Relaxed structures: YHg

One point defect at a time was put into YHg: Y vacancy; O interstitial. The perfect cell has 32 atoms. Its lattice was held, and the atoms relaxed.

A neutral Y vacancy in YHg (Pm-3m), 32-atom cell, relaxed in r2SCAN (VASP):
{"group": "Fm-3m", "cell": {"a": 14.823}, "sites": [["Hg", "32f", 0.1235, 0.1235, 0.3765], ["Hg", "32f", 0.1275, 0.1275, 0.1275], ["Y", "4b", 0, 0, 0.5], ["Y", "8c", 0.25, 0.25, 0.25], ["Y", "24d", 0, 0.25, 0.25], ["Y", "24e", 0, 0, 0.2376]]}

A neutral Y vacancy in YHg (Pm-3m), 32-atom cell, relaxed in PBEsol (VASP):
{"group": "Fm-3m", "cell": {"a": 14.664}, "sites": [["Hg", "32f", 0.1236, 0.1236, 0.3764], ["Hg", "32f", 0.1268, 0.1268, 0.1268], ["Y", "4b", 0, 0, 0.5], ["Y", "8c", 0.25, 0.25, 0.25], ["Y", "24d", 0, 0.25, 0.25], ["Y", "24e", 0, 0, 0.239]]}

A neutral O interstitial in YHg (Pm-3m), 32-atom cell, relaxed in r2SCAN (VASP):
{"group": "Fmmm", "cell": {"a": 14.823, "b": 14.823, "c": 14.823}, "sites": [["Hg", "8g", 0.1175, 0, 0.5], ["Hg", "8g", 0.1678, 0, 0], ["Hg", "16l", 0.1145, 0.25, 0.25], ["Hg", "16n", 0.1242, 0, 0.2475], ["Hg", "16o", 0.1243, 0.2475, 0], ["O", "4a", 0, 0, 0], ["Y", "16m", 0, 0.1133, 0.1133], ["Y", "16m", 0, 0.1259, 0.3742], ["Y", "32p", 0.2482, 0.1299, 0.3701]]}

A neutral O interstitial in YHg (Pm-3m), 32-atom cell, relaxed in PBEsol (VASP):
{"group": "Fmm2", "cell": {"a": 14.664, "b": 14.664, "c": 14.664}, "sites": [["Hg", "8d", 0.1191, 0, 0.5019], ["Hg", "8d", 0.1243, 0, 0.2499], ["Hg", "8d", 0.1244, 0, 0.7539], ["Hg", "8d", 0.1676, 0, 0.0019], ["Hg", "16e", 0.1134, 0.25, 0.2519], ["Hg", "16e", 0.1245, 0.248, 0.0019], ["O", "4a", 0, 0, 0.0018], ["Y", "8c", 0, 0.113, 0.1149], ["Y", "8c", 0, 0.1131, 0.8889], ["Y", "8c", 0, 0.1253, 0.6272], ["Y", "8c", 0, 0.1254, 0.3766], ["Y", "16e", 0.2485, 0.1303, 0.6323], ["Y", "16e", 0.2485, 0.1304, 0.3715]]}
